Crystal record: Tl3VF8 (Cmcm)

The starting structure is that of Na3TiF8 (Cmcm), with Ti replaced by V, and Na replaced by Tl.

VASP relaxed the atoms and the lattice in PBE+U, with PBE PAW potentials (F, V_pv, Tl_d), a 520 eV cutoff, Gaussian smearing of 0.05 eV, U = 3.25 eV on V d and 3×3×3 k-points along the computed cell's own vectors. r2SCAN was run once at that geometry, with no U, from the same starting spins. The spins are collinear and spin–orbit coupling is left out, so no moment has an orbital part. An atom's moment is the part within a sphere round it, so the atoms' moments needn't add up to the cell's.

Computing times, on virtual CPUs of a shared Intel Xeon server
Method | k-points | Work | Runs | Total CPU time
PBE+U (VASP) | 3×3×3 | 1 cell of 24 atoms, relaxed | 4 | 2.4 h
r2SCAN (VASP) | 3×3×3 | 1 cell of 24 atoms, fixed geometry | 1 | 1.9 h
A total includes any relaxation, mostly from another method's geometry, and further runs for band edges, spin states, other properties or references, whose cells and meshes can differ.

A machine-learned potential finds that the relaxed structure, once disturbed, distorts and gains about 18 meV per atom or more. The PBE+U formation energy is against the pure elements, each relaxed by the same method but with no U on V. It includes the fitted corrections of Wang et al. (2021) that the Materials Project uses: −0.462 eV for each F and −1.700 eV for each V. In a test on known compounds, such values lay typically 0.05 eV per atom from measured enthalpies, and over 0.18 in one case of ten. It doesn't show whether the crystal is stable against other compounds.

The crystal is orthorhombic, Cmcm (No. 63), with a = 8.367 Å, b = 17.413 Å, c = 7.112 Å. These and the sites are of the conventional cell, and the computed one has 24 atoms.

Element | Site | Position | Spin moment in PBE+U (μB) | Spin moment in r2SCAN (μB)
F | 8g | 0.1558, 0.4048, 1/4 | 0.00 | 0.00
F | 8g | 0.1543, 0.2574, 1/4 | 0.00 | 0.00
F | 8f | 0, 0.6677, 0.0062 | 0.00 | 0.00
F | 8f | 0, 0.0942, 0.0306 | 0.00 | 0.00
V | 4c | 0, 0.3314, 1/4 | 0.00 | 0.00
Tl | 4c | 0, 0.1809, 3/4 | 0.00 | 0.00
Tl | 8g | 0.2268, 0.0793, 1/4 | 0.00 | 0.00

Property | Method and value
Net spin moment of the 24-atom cell | PBE+U gives 0.00 μB, r2SCAN gives 0.00 μB
Formation energy | PBE+U gives −2.494 eV/atom
Volume | PBE+U gives 21.59 Å³ per atom

In PBE+U the state given has no atom with a moment of 0.1 μB or more, and a gap at the computed k-points. Its spins started with sizes of 3 μB on V. The crystal was first relaxed from a start with parallel spins, and one other pattern of signs was then tried at that geometry. That ended with much the same moments as the first. An order that wasn't tried may lie lower. The relaxation kept the symmetry of the atoms and their starting spins. Any distortions of under 0.02 Å were then averaged out.